Tetragonal TaTi5Fe2 from first principles

TaTi5Fe2 was modelled from V3Fe (Pm-3n) by replacing V by Ta, then replacing 83.3% of the Ta by Ti in an ordered pattern.

r2SCAN: meta-GGA DFT (our DFT code), gave the structure
HSE06: hybrid DFT (our DFT code), relaxed for itself
PBEsol: plane-wave DFT (our DFT code), relaxed for itself
MACE-MPA-0: machine-learned potential, relaxed for itself

Computing times, on virtual CPUs of a shared AMD EPYC server
Method | k-points | One run
r2SCAN (our DFT code) | 8×8×8 | 93 s on 1 CPU
PBEsol (our DFT code) | 8×8×8 | 64 s on 1 CPU
r2SCAN-L (VASP) | 8×8×8 | not given
r2SCAN+rVV10 (our DFT code) | 8×8×8 | 85 s on 1 CPU
HSE06 (our DFT code) | 7×7×7 | 1.7 min on 6 CPUs
HISS (our DFT code) | 7×7×7 | 1.8 min on 6 CPUs
MACE-MPA-0 | n/a | under 1 s on 1 CPU
One run is the wall time to compute the 8-atom cell from scratch, at fixed geometry with those k-points, plus any analysis of its bands, orbitals and charges, which differs between methods.

The properties listed below are for a state with no moment on Fe. HSE06 tends to make a metal's bands too wide and its moments too large, so a GGA is often nearer to measurement. The density of states is a broadened average over interpolated bands, and can be 20% or more from the value at the Fermi level itself.

Method | Formation energy (eV/atom) | Volume per atom (Å³) | Bulk modulus (GPa) | Density of states within 0.4 eV of E_F (states/eV per atom)
r2SCAN | 0.108 | 14.91 | n/a | 1.33
HSE06 | 0.399 | 14.85 | n/a | 0.87
PBEsol | −0.080 | 14.54 | n/a | 1.39
MACE-MPA-0 | −0.085 | 15.13 | 129 | n/a

It has no band gap in r2SCAN, and the states at the Fermi level are mainly Ti d and Fe d. It has none in HSE06 or HISS either. The force field EAM disagrees on the volume per atom, giving 16.31 Å³.

At 0 K, MACE-MPA-0 finds no imaginary vibration in a supercell of 64 atoms. In r2SCAN it is unstable against its elements.

data_TaTi5Fe2
_symmetry_space_group_name_H-M 'P-4m2'
_symmetry_Int_Tables_number 115
_cell_length_a 4.839
_cell_length_b 4.839
_cell_length_c 5.092
_cell_angle_alpha 90
_cell_angle_beta 90
_cell_angle_gamma 90
loop_
_atom_site_label
_atom_site_fract_x
_atom_site_fract_y
_atom_site_fract_z
Ti1 0.2501 0 0.2505
Ti2 0.5 0.5 0.5
Ta1 0.5 0.5 0
Fe1 0 0.5 0.244